SnSi3C4 (R3m)

The starting structure is that of SiC (F-43m), with 1/4 of the Si replaced by Sn in one ordered arrangement.

How was it computed?
We optimised the atoms and lattice with plane-wave PBE in VASP, keeping the symmetry. We then ran the hybrid HSEsol (VASP) on the result. For comparison we relaxed it with the machine-learned potential PET-OMAD-S.

Computing times, on virtual CPUs of a shared server
Method | k-points | One run
PBE (VASP) | 9×9×9 | 2.8 min on 1 CPU
r2SCAN (VASP) | 9×9×9 | 6 min on 1 CPU
HSEsol (VASP) | 5×5×5 | 6.5 min on 8 CPUs
PET-OMAD-S | n/a | under 1 s on 1 CPU
One run is the wall time to compute the 8-atom cell from scratch, at fixed geometry with those k-points, plus any analysis of its bands, orbitals and charges, which differs between methods.

The HSEsol k-mesh misses a band edge, which was reached by a step of 0.36 eV along the PBE bands. The formation energy's elemental references include diamond-cubic C.

Where are the atoms?
data_SnSi3C4
_symmetry_space_group_name_H-M 'R3m'
_symmetry_Int_Tables_number 160
_cell_length_a 3.222
_cell_length_b 3.222
_cell_length_c 31.77
_cell_angle_alpha 90
_cell_angle_beta 90
_cell_angle_gamma 120
loop_
_atom_site_label
_atom_site_fract_x
_atom_site_fract_y
_atom_site_fract_z
C1 0 0 0.9977
C2 0 0 0.252
C3 0 0 0.5071
C4 0 0 0.7419
Si1 0 0 0.938
Si2 0 0 0.1923
Si3 0 0 0.6837
Sn1 0 0 0.4374

What does the calculation predict?
Property | PBE | HSEsol | PET-OMAD-S
Band gap (eV) | 0.57 | 1.29 | n/a
Formation energy (eV/atom) | 0.121 | n/a | 0.112
Volume per atom (Å³) | 11.90 | n/a | 11.67
Bulk modulus (GPa) | 182 | n/a | 185

In PBE the gap is indirect; the valence edge is mainly C p; the conduction edge is mainly C s and Si p.

What is known of its stability?
At 0 K, PBE finds no imaginary vibration at the zone centre. In PBE it is unstable against its elements.